Crystal record: TlHCl2 (R-3m)

The starting structure is a calculated one from the Alexandria database (agm002767191).

Method
Our DFT code relaxed the cell in r2SCAN, with our DFT code's soft PAW datasets, plane waves to 500 eV, Gaussian smearing of 0.02 eV. That geometry also served for the hybrid HSE06 (VASP) and the hybrid DD-r2SCANH+SOC (our DFT code). A copy was also relaxed with PBEsol (VASP).

Computing times, on virtual CPUs of a shared AMD EPYC server
Method | k-points | One run
r2SCAN (our DFT code) | 6×6×6 | 23 s on 1 CPU
PBEsol (VASP) | 6×6×6 | not given
mBJ (VASP) | 6×6×6 | not given
HSE06 (VASP) | 4×4×4 | not given
DD-r2SCANH+SOC (our DFT code) | 4×4×4 | 2.4 min on 2 CPUs
RPA@r2SCAN (VASP) | n/a | not given
HSE06+BSE (VASP) | 7×7×7 | not given
One run is the wall time to compute the 4-atom cell from scratch, at fixed geometry with those k-points, plus any analysis of its bands, orbitals and charges, which differs between methods. One run of DD-r2SCANH+SOC (our DFT code) leaves out the run for its permittivity. The time of a method with +BSE in its name includes its semilocal bands and screening, but not the run whose gap it borrows. The RPA's time for a cell covers about twenty starts of its program, on the primitive cell and several k-meshes, which count as one run.

DD-r2SCANH is a dielectric-dependent global hybrid on r2SCAN, whose share of exact exchange is 1/ε∞. By the cell's electronic permittivity in r2SCAN, 1/ε∞ is 37.3%.

Properties
Property | Method and value
Band gap (eV) | r2SCAN gives 4.03, HSE06 gives 4.64, PBEsol gives 3.54, DD-r2SCANH+SOC gives 6.10
Formation energy (eV/atom) | r2SCAN gives −0.847, PBEsol gives −0.764
Volume per atom (Å³) | r2SCAN gives 32.84, PBEsol gives 31.54
Bulk modulus (GPa) | PBEsol gives 15
Harmonic-mean electron mass (m_e) | r2SCAN gives 0.616, PBEsol gives 0.611
Harmonic-mean hole mass (m_e) | r2SCAN gives 2.70, PBEsol gives 2.59
Mean electronic permittivity | r2SCAN gives 2.68, PBEsol gives 2.90
Shear modulus (GPa) | PBEsol gives 1

In r2SCAN the gap is indirect; the valence edge is mainly Cl p and Tl s; the conduction edge is mainly Tl p. mBJ in the program VASP disagrees on the harmonic-mean electron mass, giving 0.910 m_e. BEEF-vdW in the program VASP disagrees on the volume per atom, giving 35.30 Å³. Excitons were added by the Bethe-Salpeter equation (HSE06+BSE, in VASP), on PBEsol bands moved rigidly to the gap of HSE06. In tests, such excitons' binding energies lay up to 35% above those of published calculations. The ions are held still. In a polar crystal their screening weakens the real binding, at times severalfold if it is well under 1 eV. The equation's k-mesh and limited bands can put its refractive index 5% off, or 10% near the absorption edge. HSE06's gap is often 1 to 3 eV too narrow in a wide-gap crystal, and about 1 eV in a thin film, which puts the excitons too low by as much, and an index up to 15% too high. In HSE06+BSE, the lowest direct exciton's binding energy is 0.75 eV, the lowest bright exciton's energy is 4.34 eV and the mean refractive index at 589 nm is 1.98. The binding energy counts from the smallest direct gap, and that exciton is bright. The cohesive energies that follow leave out zero-point motion and spin-orbit coupling. Auxiliary-field quantum Monte Carlo (AFQMC, in our DFT code with VASP) gives a cohesive energy of 2.63 ± 0.08 eV/atom at the r2SCAN geometry, while PBEsol gives 2.74, r2SCAN gives 2.60, Hartree-Fock gives 1.68 and the RPA on Hartree-Fock's orbitals gives 2.44.

Stability
At 0 K, r2SCAN finds it unstable, with imaginary vibration at the zone centre (down to 37i cm⁻¹), though PBEsol finds no imaginary vibration at the zone centre. The RPA's numerical error is about 5 meV per atom in a crystal with a clear gap and 15 in one without, or at times three times that, so it doesn't resolve smaller differences. In RPA@r2SCAN (VASP), at the r2SCAN geometry, this crystal's formation energy from the elements is −0.772 eV/atom.

Structure
The crystal is trigonal, R-3m (No. 166, hexagonal axes), with a = 5.011 Å, c = 18.120 Å. Its sites are H 3b (0, 0, 1/2); Cl 6c (0, 0, 0.4143); Tl 3a (0, 0, 0). Tl has 6 Cl at 3.24 Å.